Relaxed structures: PdNiBi2

Films of PdNiBi2 with (11-20) faces were cut to different thicknesses. Each has the bulk's composition, and bare surfaces. The in-plane lattice was held at the bulk's, and all atoms relaxed.

PdNiBi2 (P-3m1), relaxed in PBEsol (VASP):
{"group": "P-3m1", "cell": {"a": 4.186, "c": 5.408}, "sites": [["Bi", "2d", "1/3", "2/3", 0.2317], ["Ni", "1a", 0, 0, 0], ["Pd", "1b", 0, 0, 0.5]]}

The (11-20) surface of PdNiBi2 (P-3m1), 4.2 Å film, relaxed in PBEsol (VASP):
8
Lattice="5.4075 0 0 0 7.2509 0 0 0 15.0934" pbc="T T F"
Bi 4.206 1.813 6.232
Bi 1.201 5.438 6.232
Ni 0 0 7.547
Pd 2.704 0 7.547
Ni 0 3.625 7.547
Pd 2.704 3.625 7.546
Bi 1.201 1.813 8.861
Bi 4.206 5.438 8.861

The (11-20) surface of PdNiBi2 (P-3m1), 6.3 Å film, relaxed in PBEsol (VASP):
12
Lattice="5.4075 0 0 0 7.2509 0 0 0 17.1868" pbc="T T F"
Bi 4.17 1.243 6.496
Bi 1.238 6.008 6.496
Pd 2.704 3.625 6.669
Ni 0 3.625 6.763
Ni 0 0 8.593
Pd 2.704 0 8.593
Bi 1.283 2.33 8.593
Bi 4.124 4.921 8.593
Ni 0 3.625 10.424
Pd 2.704 3.625 10.517
Bi 4.17 1.243 10.691
Bi 1.238 6.008 10.691

The (11-20) surface of PdNiBi2 (P-3m1), 8.4 Å film, relaxed in PBEsol (VASP):
16
Lattice="5.4075 0 0 0 7.2509 0 0 0 19.2802" pbc="T T F"
Bi 4.208 1.303 6.49
Bi 1.199 5.948 6.49
Pd 2.704 3.625 6.694
Ni 0 3.625 6.79
Ni 0 0 8.534
Pd 2.704 0 8.451
Bi 1.286 2.392 8.656
Bi 4.121 4.859 8.656
Bi 4.121 1.234 10.624
Bi 1.286 6.017 10.624
Ni 0 3.625 10.746
Pd 2.704 3.625 10.829
Ni 0 0 12.49
Pd 2.704 0 12.586
Bi 1.199 2.323 12.79
Bi 4.208 4.928 12.79
